Relaxed structures: MgHg2Zn2Te5

The Mg and Zn atoms of MgHg2Zn2Te5 were arranged in different patterns on the sites that they share. All patterns used one cell of 20 atoms with 6 of these sites, and the atoms and the lattice relaxed.

MgHg2Zn2Te5 (F222), relaxed in HSE06 (VASP):
{"group": "F222", "cell": {"a": 6.358, "b": 6.359, "c": 32.049}, "sites": [["Hg", "8g", 0, 0, 0.3032], ["Mg", "4b", 0, 0, 0.5], ["Te", "4d", 0.25, 0.25, 0.75], ["Te", "8h", 0.25, 0.25, 0.1434], ["Te", "8h", 0.25, 0.25, 0.5515], ["Zn", "8g", 0, 0, 0.0977]]}

MgHg2Zn2Te5 (started in F222), relaxed in PBEsol (VASP) (doubtful: it relaxed to a cell whose proportions differ from the given one's by over 8%):
{"group": "I-4m2", "cell": {"a": 4.46, "c": 31.769}, "sites": [["Hg", "4e", 0, 0, 0.3033], ["Mg", "2b", 0, 0, 0.5], ["Te", "2d", 0, 0.5, 0.75], ["Te", "4f", 0, 0.5, 0.1431], ["Te", "4f", 0, 0.5, 0.5522], ["Zn", "4e", 0, 0, 0.0979]]}

MgHg2Zn2Te5 (F222), relaxed in r2SCAN (VASP):
{"group": "F222", "cell": {"a": 6.347, "b": 6.348, "c": 32.053}, "sites": [["Hg", "8g", 0, 0, 0.3036], ["Mg", "4b", 0, 0, 0.5], ["Te", "4c", 0.25, 0.25, 0.25], ["Te", "8h", 0.25, 0.25, 0.0515], ["Te", "8h", 0.25, 0.25, 0.6426], ["Zn", "8g", 0, 0, 0.0973]]}

MgHg2Zn2Te5 (C2221), relaxed in r2SCAN (VASP):
{"group": "C222_1", "cell": {"a": 6.374, "b": 31.825, "c": 6.366}, "sites": [["Hg", "4b", 0, 0.0521, 0.25], ["Hg", "4b", 0, 0.4448, 0.25], ["Mg", "4b", 0, 0.3444, 0.75], ["Te", "4a", 0.2436, 0.5, 0], ["Te", "8c", 0.2385, 0.1077, 0.9935], ["Te", "8c", 0.2413, 0.2042, 0.5094], ["Zn", "4b", 0, 0.1557, 0.75], ["Zn", "4b", 0, 0.2499, 0.25]]}

MgHg2Zn2Te5 (C222), relaxed in PBEsol (VASP) (doubtful: it relaxed to a cell whose proportions differ from the given one's by over 8%):
{"group": "C222", "cell": {"a": 6.331, "b": 31.507, "c": 6.336}, "sites": [["Hg", "4g", 0, 0.302, 0], ["Hg", "4h", 0, 0.195, 0.5], ["Mg", "4h", 0, 0.4041, 0.5], ["Te", "4k", 0.25, 0.25, 0.2569], ["Te", "8l", 0.2407, 0.1428, 0.7645], ["Te", "8l", 0.2435, 0.0458, 0.2438], ["Zn", "2b", 0, 0.5, 0], ["Zn", "2d", 0, 0, 0.5], ["Zn", "4g", 0, 0.0934, 0]]}

MgHg2Zn2Te5 (C222), relaxed in r2SCAN (VASP):
{"group": "C222", "cell": {"a": 6.369, "b": 31.821, "c": 6.372}, "sites": [["Hg", "4g", 0, 0.302, 0], ["Hg", "4h", 0, 0.1947, 0.5], ["Mg", "4h", 0, 0.4046, 0.5], ["Te", "4k", 0.25, 0.25, 0.257], ["Te", "8l", 0.2422, 0.1423, 0.7631], ["Te", "8l", 0.244, 0.0459, 0.2444], ["Zn", "2b", 0, 0.5, 0], ["Zn", "2d", 0, 0, 0.5], ["Zn", "4g", 0, 0.0935, 0]]}

MgHg2Zn2Te5 (C2), relaxed in HSE06 (VASP):
{"group": "C2", "cell": {"a": 6.36, "b": 32.028, "c": 4.494, "beta": 134.95}, "sites": [["Hg", "2a", 0, 0.301, 0], ["Hg", "2a", 0, 0.6946, 0], ["Mg", "2a", 0, 0.9055, 0], ["Te", "2b", 0, 0.1412, 0.5], ["Te", "2b", 0, 0.3546, 0.5], ["Te", "2b", 0, 0.5495, 0.5], ["Te", "2b", 0, 0.7479, 0.5], ["Te", "2b", 0, 0.9571, 0.5], ["Zn", "2a", 0, 0.0955, 0], ["Zn", "2a", 0, 0.5032, 0]]}

MgHg2Zn2Te5 (C2), relaxed in PBEsol (VASP) (doubtful: it relaxed to a cell whose proportions differ from the given one's by over 8%):
{"group": "C2", "cell": {"a": 6.309, "b": 31.746, "c": 4.457, "beta": 134.94}, "sites": [["Hg", "2a", 0, 0.306, 0], ["Hg", "2a", 0, 0.6994, 0], ["Mg", "2a", 0, 0.094, 0], ["Te", "2b", 0, 0.0416, 0.5], ["Te", "2b", 0, 0.2525, 0.5], ["Te", "2b", 0, 0.4503, 0.5], ["Te", "2b", 0, 0.6456, 0.5], ["Te", "2b", 0, 0.8595, 0.5], ["Zn", "2a", 0, 0.4961, 0], ["Zn", "2a", 0, 0.9048, 0]]}

MgHg2Zn2Te5 (C2), relaxed in r2SCAN (VASP):
{"group": "C2", "cell": {"a": 6.348, "b": 32.024, "c": 4.486, "beta": 134.93}, "sites": [["Hg", "2b", 0, 0.306, 0.5], ["Hg", "2b", 0, 0.6989, 0.5], ["Mg", "2b", 0, 0.0939, 0.5], ["Te", "2a", 0, 0.0422, 0], ["Te", "2a", 0, 0.2523, 0], ["Te", "2a", 0, 0.4506, 0], ["Te", "2a", 0, 0.6448, 0], ["Te", "2a", 0, 0.8597, 0], ["Zn", "2b", 0, 0.4965, 0.5], ["Zn", "2b", 0, 0.905, 0.5]]}
